Relaxed structures: Ga7P4As3

In Ga7P4As3, one As atom in 9 (site 2 of 3) was replaced by S or Ge. All runs used one cell of 42 atoms, in which the atoms and the lattice relaxed.

Ga7P4As3 (Cm), relaxed in r2SCAN:
{"group": "Cm", "cell": {"a": 6.787, "b": 3.918, "c": 22.519, "beta": 95.76}, "sites": [["As", "2a", 0.0356, 0, 0.107], ["As", "2a", 0.1067, 0.5, 0.8202], ["As", "2a", 0.4646, 0, 0.3938], ["Ga", "2a", 0.0703, 0.5, 0.7109], ["Ga", "2a", 0.1441, 0, 0.4321], ["Ga", "2a", 0.2151, 0.5, 0.1453], ["Ga", "2a", 0.2861, 0, 0.8585], ["Ga", "2a", 0.3571, 0.5, 0.5714], ["Ga", "2a", 0.4282, 0, 0.2845], ["Ga", "2a", 0.4992, 0.5, 0.9977], ["P", "2a", 0.1791, 0, 0.5374], ["P", "2a", 0.2502, 0.5, 0.2506], ["P", "2a", 0.3213, 0, 0.9638], ["P", "2a", 0.3923, 0.5, 0.677]]}

Ga7P4As3 (Cm), relaxed in PBEsol:
{"group": "Cm", "cell": {"a": 6.773, "b": 3.909, "c": 22.475, "beta": 95.76}, "sites": [["As", "2a", 0.0356, 0, 0.1069], ["As", "2a", 0.1066, 0.5, 0.82], ["As", "2a", 0.4646, 0, 0.3938], ["Ga", "2a", 0.0703, 0.5, 0.7107], ["Ga", "2a", 0.1442, 0, 0.4323], ["Ga", "2a", 0.2151, 0.5, 0.1454], ["Ga", "2a", 0.2862, 0, 0.8585], ["Ga", "2a", 0.3571, 0.5, 0.5714], ["Ga", "2a", 0.4282, 0, 0.2845], ["Ga", "2a", 0.4992, 0.5, 0.9976], ["P", "2a", 0.1791, 0, 0.5375], ["P", "2a", 0.2502, 0.5, 0.2507], ["P", "2a", 0.3213, 0, 0.9638], ["P", "2a", 0.3923, 0.5, 0.6769]]}

Ga7P4As3 (Cm), relaxed in r2SCAN+rVV10:
{"group": "Cm", "cell": {"a": 6.765, "b": 3.905, "c": 22.449, "beta": 95.76}, "sites": [["As", "2a", 0.0356, 0, 0.107], ["As", "2a", 0.1067, 0.5, 0.8201], ["As", "2a", 0.4646, 0, 0.3938], ["Ga", "2a", 0.0703, 0.5, 0.7109], ["Ga", "2a", 0.1441, 0, 0.4321], ["Ga", "2a", 0.2151, 0.5, 0.1453], ["Ga", "2a", 0.2861, 0, 0.8585], ["Ga", "2a", 0.3571, 0.5, 0.5714], ["Ga", "2a", 0.4282, 0, 0.2845], ["Ga", "2a", 0.4993, 0.5, 0.9977], ["P", "2a", 0.1791, 0, 0.5374], ["P", "2a", 0.2502, 0.5, 0.2506], ["P", "2a", 0.3213, 0, 0.9638], ["P", "2a", 0.3923, 0.5, 0.677]]}

S substituting for As (site 2 of 3) in Ga7P4As3 (Cm), 1 in 9, relaxed in r2SCAN:
42
Lattice="-0.0053 6.8103 -0.0032 5.89 3.4006 -0.0064 -1.9449 -1.1229 -22.3551" pbc="T T T"
Ga 0.013 2.279 -22.306
Ga 3.94 2.276 -22.309
Ga 1.974 5.681 -22.309
P 0.017 0.01 -21.554
P 1.977 3.413 -21.555
P 3.94 6.817 -21.56
Ga 0.016 0.01 -19.191
Ga 1.977 3.412 -19.192
Ga 3.939 6.816 -19.197
As 3.943 4.548 -18.343
As 0.013 4.551 -18.339
As 1.976 7.953 -18.342
Ga 1.979 1.142 -15.889
Ga 0.012 4.549 -15.889
Ga 3.94 4.546 -15.89
P 0.017 2.281 -15.132
P 1.975 5.684 -15.137
P 3.938 9.085 -15.14
Ga 0.02 2.283 -12.77
Ga 1.967 5.684 -12.775
Ga 3.934 9.078 -12.778
P 0.002 0.015 -12.014
P 1.991 3.421 -12.011
P 3.938 6.801 -12.02
Ga 1.959 3.402 -9.671
Ga 0.006 6.81 -9.678
Ga 3.928 6.818 -9.681
As 0.003 4.549 -8.79
S 3.93 4.54 -8.822
As 1.969 7.946 -8.793
Ga 0 4.543 -6.336
Ga 3.922 4.536 -6.326
Ga 1.963 7.945 -6.339
P -0.001 2.271 -5.63
P 1.964 5.677 -5.627
P 3.926 9.079 -5.631
Ga -0.009 2.266 -3.256
Ga 3.926 2.272 -3.255
Ga 1.964 5.671 -3.255
As 1.961 3.403 -2.411
As -0.003 6.811 -2.409
As 3.924 6.809 -2.413

S substituting for As (site 2 of 3) in Ga7P4As3 (Cm), 1 in 9, relaxed in PBEsol:
42
Lattice="-0.0068 6.7986 -0.0036 5.8776 3.3934 -0.0072 -1.9386 -1.1192 -22.3041" pbc="T T T"
Ga 0.014 2.276 -22.252
Ga 3.935 2.272 -22.255
Ga 1.971 5.673 -22.255
P 0.019 0.011 -21.504
P 1.975 3.408 -21.508
P 3.933 6.805 -21.512
Ga 3.932 6.804 -19.153
Ga 0.017 0.011 -19.146
Ga 1.974 3.407 -19.149
As 0.014 4.544 -18.295
As 3.936 4.54 -18.297
As 1.972 7.94 -18.298
Ga 1.976 1.141 -15.849
Ga 0.012 4.542 -15.849
Ga 3.932 4.538 -15.847
P 0.019 2.279 -15.097
P 1.971 5.676 -15.103
P 3.93 9.069 -15.106
Ga 3.926 9.061 -12.75
Ga 0.021 2.28 -12.741
Ga 1.962 5.676 -12.747
P 0.002 0.017 -11.994
P 1.989 3.416 -11.992
P 3.93 6.788 -12.001
Ga 0.006 0.003 -9.658
Ga 1.961 3.4 -9.656
Ga 3.92 6.799 -9.665
As 0.004 4.541 -8.769
S 3.923 4.532 -8.805
As 1.964 7.933 -8.772
Ga 0 4.536 -6.319
Ga 3.914 4.527 -6.319
Ga 1.958 7.932 -6.322
P 0 2.267 -5.619
P 1.96 5.668 -5.617
P 3.918 9.064 -5.62
Ga -0.012 2.261 -3.25
Ga 3.918 2.27 -3.25
Ga 1.961 5.66 -3.25
As 1.955 3.396 -2.404
As -0.003 6.798 -2.403
As 3.916 6.799 -2.406

S substituting for As (site 2 of 3) in Ga7P4As3 (Cm), 1 in 9, relaxed in r2SCAN+rVV10:
42
Lattice="-0.0033 6.7873 -0.0031 5.873 3.3908 -0.0063 -1.9396 -1.1198 -22.2679" pbc="T T T"
Ga 0.014 2.271 -22.221
Ga 3.929 2.269 -22.224
Ga 1.97 5.662 -22.224
P 0.016 0.009 -21.472
P 1.972 3.401 -21.474
P 3.929 6.795 -21.479
Ga 0.016 0.01 -19.117
Ga 1.971 3.401 -19.118
Ga 3.929 6.794 -19.123
As 0.014 4.536 -18.267
As 3.932 4.533 -18.271
As 1.972 7.926 -18.271
Ga 1.973 1.139 -15.827
Ga 0.013 4.534 -15.827
Ga 3.929 4.531 -15.826
P 0.018 2.273 -15.073
P 1.97 5.665 -15.077
P 3.928 9.055 -15.081
Ga 0.02 2.275 -12.716
Ga 1.962 5.666 -12.722
Ga 3.924 9.048 -12.725
P 0.001 0.015 -11.965
P 1.986 3.41 -11.961
P 3.927 6.779 -11.971
Ga 1.955 3.392 -9.627
Ga 0.008 6.788 -9.635
Ga 3.919 6.795 -9.638
As 0.004 4.534 -8.755
S 3.92 4.526 -8.784
As 1.965 7.918 -8.758
Ga 0.002 4.528 -6.311
Ga 3.911 4.521 -6.303
Ga 1.959 7.919 -6.314
P -0.001 2.262 -5.611
P 3.92 2.263 -5.609
P 1.96 5.658 -5.609
Ga -0.009 2.258 -3.245
Ga 3.915 2.267 -3.245
Ga 1.961 5.652 -3.245
As 1.956 3.392 -2.404
As -0.001 6.787 -2.402
As 3.914 6.787 -2.405

Ge substituting for As (site 2 of 3) in Ga7P4As3 (Cm), 1 in 9, relaxed in r2SCAN:
42
Lattice="-0.0012 6.7868 -0.0061 5.8758 3.3924 -0.0123 -1.9233 -1.1104 -22.4138" pbc="T T T"
Ga 0.031 2.28 -22.366
Ga 3.947 2.281 -22.372
Ga 1.989 5.671 -22.372
P 0.033 0.018 -21.606
P 1.99 3.412 -21.609
P 3.949 6.805 -21.619
Ga 0.029 6.803 -19.252
Ga 3.945 6.804 -19.258
Ga 1.986 3.409 -19.249
As 1.99 1.148 -18.393
As 0.03 4.543 -18.393
As 3.949 4.542 -18.404
Ga 3.947 4.541 -15.951
Ga 1.988 1.148 -15.939
Ga 0.029 4.542 -15.939
P 0.03 2.28 -15.185
P 3.948 2.283 -15.195
P 1.992 5.672 -15.195
Ga 0.024 2.276 -12.809
Ga 3.948 2.284 -12.821
Ga 1.993 5.671 -12.821
P 1.985 3.409 -12.062
P 0.04 6.799 -12.063
P 3.947 6.816 -12.069
Ga -0.021 0.02 -9.689
Ga 1.99 3.411 -9.692
Ga 3.923 6.758 -9.701
As 1.978 1.144 -8.84
As 0.021 4.534 -8.84
Ge 3.941 4.538 -8.818
Ga 1.961 1.132 -6.376
Ga 0.001 4.526 -6.376
Ga 3.911 4.521 -6.403
P 0.001 2.263 -5.612
P 3.92 2.263 -5.612
P 1.96 5.657 -5.612
Ga 0 2.263 -3.258
Ga 1.95 5.657 -3.26
Ga 3.914 9.04 -3.267
As -0.004 0.002 -2.392
As 1.961 3.395 -2.4
As 3.916 6.781 -2.404

Ge substituting for As (site 2 of 3) in Ga7P4As3 (Cm), 1 in 9, relaxed in PBEsol:
42
Lattice="-0.0008 6.773 -0.0082 5.8645 3.3858 -0.0164 -1.9079 -1.1015 -22.364" pbc="T T T"
Ga 0.042 2.282 -22.316
Ga 3.95 2.283 -22.324
Ga 1.997 5.666 -22.324
P 0.045 0.025 -21.561
P 1.998 3.411 -21.564
P 3.953 6.799 -21.577
Ga 1.992 3.408 -19.209
Ga 0.039 6.795 -19.214
Ga 3.948 6.796 -19.222
As 1.996 1.152 -18.352
As 0.04 4.539 -18.352
As 3.952 4.539 -18.366
Ga 1.993 1.15 -15.902
Ga 0.037 4.537 -15.902
Ga 3.948 4.537 -15.917
P 0.039 2.28 -15.152
P 3.949 2.284 -15.164
P 1.997 5.665 -15.164
Ga 0.032 2.276 -12.781
Ga 3.949 2.286 -12.796
Ga 1.999 5.664 -12.796
P 1.99 3.407 -12.039
P 0.05 6.79 -12.042
P 3.949 6.808 -12.05
Ga -0.017 0.023 -9.672
Ga 1.99 3.407 -9.675
Ga 3.921 6.747 -9.688
As 1.979 1.144 -8.823
As 0.025 4.528 -8.823
Ge 3.938 4.532 -8.8
Ga 0.002 4.518 -6.364
Ga 3.904 4.512 -6.387
Ga 1.958 7.903 -6.372
P 0.003 2.259 -5.604
P 3.915 2.26 -5.604
P 1.959 5.647 -5.604
Ga 0.002 2.259 -3.254
Ga 1.946 5.647 -3.257
Ga 3.907 9.022 -3.265
As -0.003 0.004 -2.386
As 1.959 3.389 -2.397
As 3.911 6.768 -2.403

Ge substituting for As (site 2 of 3) in Ga7P4As3 (Cm), 1 in 9, relaxed in r2SCAN+rVV10:
42
Lattice="-0.0011 6.7653 -0.0071 5.8572 3.3817 -0.0142 -1.9115 -1.1036 -22.3403" pbc="T T T"
Ga 0.036 2.276 -22.294
Ga 3.939 2.277 -22.3
Ga 1.988 5.656 -22.3
P 3.942 6.787 -21.551
P 0.038 0.022 -21.537
P 1.989 3.404 -21.54
Ga 1.985 3.401 -19.187
Ga 0.034 6.784 -19.191
Ga 3.938 6.785 -19.198
As 1.988 1.148 -18.333
As 0.035 4.531 -18.333
As 3.942 4.531 -18.345
Ga 1.987 1.147 -15.888
Ga 0.033 4.53 -15.888
Ga 3.939 4.53 -15.901
P 0.035 2.275 -15.136
P 3.94 2.278 -15.148
P 1.99 5.656 -15.148
Ga 0.028 2.272 -12.767
Ga 3.94 2.28 -12.781
Ga 1.992 5.655 -12.781
P 1.984 3.401 -12.023
P 0.045 6.78 -12.026
P 3.94 6.797 -12.033
Ga -0.019 0.021 -9.658
Ga 1.986 3.402 -9.661
Ga 3.913 6.737 -9.672
As 1.974 1.142 -8.812
As 0.023 4.522 -8.812
Ge 3.932 4.525 -8.789
Ga 0.001 4.512 -6.357
Ga 3.898 4.506 -6.381
Ga 1.953 7.893 -6.364
P 0.001 2.256 -5.595
P 1.954 5.64 -5.595
P 3.907 9.021 -5.602
Ga 1.943 5.64 -3.25
Ga 3.901 9.011 -3.257
Ga 0.001 2.256 -3.248
As -0.004 0.003 -2.384
As 1.955 3.384 -2.393
As 3.904 6.76 -2.398
